Relaxed structures: CuGaTe2

In CuGaTe2, one Ga atom in 8 was replaced by Zn, Ge or Pb. All runs used one cell of 32 atoms, in which the atoms and the lattice relaxed.

CuGaTe2 (I-42d), relaxed in SOGGA11 (VASP):
{"group": "I-42d", "cell": {"a": 6.032, "c": 11.978}, "sites": [["Cu", "4a", 0, 0, 0], ["Ga", "4b", 0, 0, 0.5], ["Te", "8d", 0.2395, 0.75, 0.125]]}

Zn substituting for Ga in CuGaTe2 (I-42d), 1 in 8, relaxed in r2SCAN (our DFT code):
{"group": "I-4", "cell": {"a": 8.496, "c": 24.135}, "sites": [["Cu", "4e", 0, 0, 0.2487], ["Cu", "4f", 0, 0.5, 0.501], ["Cu", "8g", 0.2479, 0.749, 0.625], ["Ga", "2b", 0, 0, 0.5], ["Ga", "2c", 0, 0.5, 0.25], ["Ga", "2d", 0, 0.5, 0.75], ["Ga", "8g", 0.2464, 0.7479, 0.876], ["Te", "8g", 0.0055, 0.7576, 0.6882], ["Te", "8g", 0.0055, 0.755, 0.1867], ["Te", "8g", 0.0059, 0.2564, 0.4376], ["Te", "8g", 0.0067, 0.2545, 0.9377], ["Zn", "2a", 0, 0, 0]]}

Zn substituting for Ga in CuGaTe2 (I-42d), 1 in 8, relaxed in PBEsol (our DFT code):
{"group": "I-4", "cell": {"a": 8.429, "c": 23.989}, "sites": [["Cu", "4e", 0, 0, 0.2487], ["Cu", "4f", 0, 0.5, 0.5009], ["Cu", "8g", 0.2478, 0.7491, 0.625], ["Ga", "2b", 0, 0, 0.5], ["Ga", "2c", 0, 0.5, 0.25], ["Ga", "2d", 0, 0.5, 0.75], ["Ga", "8g", 0.2463, 0.748, 0.8761], ["Te", "8g", 0.007, 0.7592, 0.6881], ["Te", "8g", 0.0073, 0.7567, 0.1866], ["Te", "8g", 0.0076, 0.2582, 0.4376], ["Te", "8g", 0.0085, 0.2553, 0.9381], ["Zn", "2a", 0, 0, 0]]}

Zn substituting for Ga in CuGaTe2 (I-42d), 1 in 8, relaxed in SOGGA11 (VASP):
{"group": "I-4", "cell": {"a": 8.479, "c": 24.125}, "sites": [["Cu", "4e", 0, 0, 0.2468], ["Cu", "4f", 0, 0.5, 0.5006], ["Cu", "8g", 0.2465, 0.751, 0.6256], ["Ga", "2b", 0, 0, 0.5], ["Ga", "2c", 0, 0.5, 0.25], ["Ga", "2d", 0, 0.5, 0.75], ["Ga", "8g", 0.2454, 0.2544, 0.6237], ["Te", "8g", 0.0039, 0.7531, 0.1858], ["Te", "8g", 0.0047, 0.759, 0.6891], ["Te", "8g", 0.0053, 0.2559, 0.4375], ["Te", "8g", 0.0086, 0.2553, 0.9375], ["Zn", "2a", 0, 0, 0]]}

Zn substituting for Ga in CuGaTe2 (I-42d), 1 in 8, relaxed in HSE06 (our DFT code):
{"group": "I-4", "cell": {"a": 8.55, "c": 24.121}, "sites": [["Cu", "4e", 0, 0, 0.2484], ["Cu", "4f", 0, 0.5, 0.5011], ["Cu", "8g", 0.2476, 0.7493, 0.6251], ["Ga", "2b", 0, 0, 0.5], ["Ga", "2c", 0, 0.5, 0.25], ["Ga", "2d", 0, 0.5, 0.75], ["Ga", "8g", 0.2465, 0.7476, 0.8759], ["Te", "8g", 0.0034, 0.7527, 0.1867], ["Te", "8g", 0.0035, 0.7558, 0.6884], ["Te", "8g", 0.0036, 0.2543, 0.4376], ["Te", "8g", 0.0047, 0.2536, 0.9373], ["Zn", "2a", 0, 0, 0]]}

Ge substituting for Ga in CuGaTe2 (I-42d), 1 in 8, relaxed in r2SCAN (our DFT code):
{"group": "I-4", "cell": {"a": 8.557, "c": 24.1}, "sites": [["Cu", "4e", 0, 0, 0.248], ["Cu", "4f", 0, 0.5, 0.0012], ["Cu", "8g", 0.2486, 0.7507, 0.6256], ["Ga", "2b", 0, 0, 0.5], ["Ga", "2c", 0, 0.5, 0.25], ["Ga", "2d", 0, 0.5, 0.75], ["Ga", "8g", 0.2462, 0.2491, 0.6257], ["Ge", "2a", 0, 0, 0], ["Te", "8g", 0.0045, 0.7543, 0.1867], ["Te", "8g", 0.0053, 0.2543, 0.4372], ["Te", "8g", 0.0054, 0.2662, 0.9355], ["Te", "8g", 0.0067, 0.7579, 0.6891]]}

Ge substituting for Ga in CuGaTe2 (I-42d), 1 in 8, relaxed in PBEsol (our DFT code):
{"group": "I-4", "cell": {"a": 8.493, "c": 23.943}, "sites": [["Cu", "4e", 0, 0, 0.2482], ["Cu", "4f", 0, 0.5, 0.0016], ["Cu", "8g", 0.2488, 0.7505, 0.6255], ["Ga", "2b", 0, 0, 0.5], ["Ga", "2c", 0, 0.5, 0.25], ["Ga", "2d", 0, 0.5, 0.75], ["Ga", "8g", 0.2466, 0.2492, 0.6257], ["Ge", "2a", 0, 0, 0], ["Te", "8g", 0.0064, 0.7563, 0.1868], ["Te", "8g", 0.0071, 0.2675, 0.9358], ["Te", "8g", 0.0071, 0.2558, 0.4371], ["Te", "8g", 0.0083, 0.7593, 0.6889]]}

Ge substituting for Ga in CuGaTe2 (I-42d), 1 in 8, relaxed in SOGGA11 (VASP):
{"group": "I-4", "cell": {"a": 8.543, "c": 23.981}, "sites": [["Cu", "4e", 0, 0, 0.2473], ["Cu", "4f", 0, 0.5, 0.0025], ["Cu", "8g", 0.2487, 0.2509, 0.8747], ["Ga", "2b", 0, 0, 0.5], ["Ga", "2c", 0, 0.5, 0.25], ["Ga", "2d", 0, 0.5, 0.75], ["Ga", "8g", 0.2441, 0.2492, 0.6257], ["Ge", "2a", 0, 0, 0], ["Te", "8g", 0.0032, 0.7535, 0.1863], ["Te", "8g", 0.0043, 0.2654, 0.9365], ["Te", "8g", 0.0056, 0.2529, 0.4368], ["Te", "8g", 0.008, 0.758, 0.6893]]}

Pb substituting for Ga in CuGaTe2 (I-42d), 1 in 8, relaxed in r2SCAN (our DFT code):
{"group": "I-4", "cell": {"a": 8.593, "c": 24.32}, "sites": [["Cu", "4e", 0, 0, 0.2445], ["Cu", "4f", 0, 0.5, 0.002], ["Cu", "8g", 0.2445, 0.2449, 0.3725], ["Ga", "2b", 0, 0, 0.5], ["Ga", "2c", 0, 0.5, 0.25], ["Ga", "2d", 0, 0.5, 0.75], ["Ga", "8g", 0.2424, 0.2456, 0.6273], ["Pb", "2a", 0, 0, 0], ["Te", "8g", 0.0041, 0.7516, 0.1859], ["Te", "8g", 0.0053, 0.2822, 0.9298], ["Te", "8g", 0.0053, 0.2536, 0.4372], ["Te", "8g", 0.0064, 0.7624, 0.6918]]}

Pb substituting for Ga in CuGaTe2 (I-42d), 1 in 8, relaxed in PBEsol (our DFT code):
{"group": "I-4", "cell": {"a": 8.522, "c": 24.17}, "sites": [["Cu", "4e", 0, 0, 0.2445], ["Cu", "4f", 0, 0.5, 0.0028], ["Cu", "8g", 0.2443, 0.2445, 0.3726], ["Ga", "2b", 0, 0, 0.5], ["Ga", "2c", 0, 0.5, 0.25], ["Ga", "2d", 0, 0.5, 0.75], ["Ga", "8g", 0.2427, 0.2461, 0.6271], ["Pb", "2a", 0, 0, 0], ["Te", "8g", 0.0062, 0.7534, 0.1857], ["Te", "8g", 0.007, 0.2549, 0.4371], ["Te", "8g", 0.0074, 0.2846, 0.9301], ["Te", "8g", 0.0078, 0.764, 0.6917]]}

Pb substituting for Ga in CuGaTe2 (I-42d), 1 in 8, relaxed in SOGGA11 (VASP):
{"group": "I-4", "cell": {"a": 8.565, "c": 24.313}, "sites": [["Cu", "4e", 0, 0, 0.2401], ["Cu", "4f", 0, 0.5, 0.0034], ["Cu", "8g", 0.2422, 0.7569, 0.6283], ["Ga", "2b", 0, 0, 0.5], ["Ga", "2c", 0, 0.5, 0.25], ["Ga", "2d", 0, 0.5, 0.75], ["Ga", "8g", 0.2354, 0.244, 0.6277], ["Pb", "2a", 0, 0, 0], ["Te", "8g", 0.0014, 0.7476, 0.1839], ["Te", "8g", 0.0054, 0.2867, 0.9287], ["Te", "8g", 0.0056, 0.2517, 0.4371], ["Te", "8g", 0.008, 0.766, 0.6942]]}
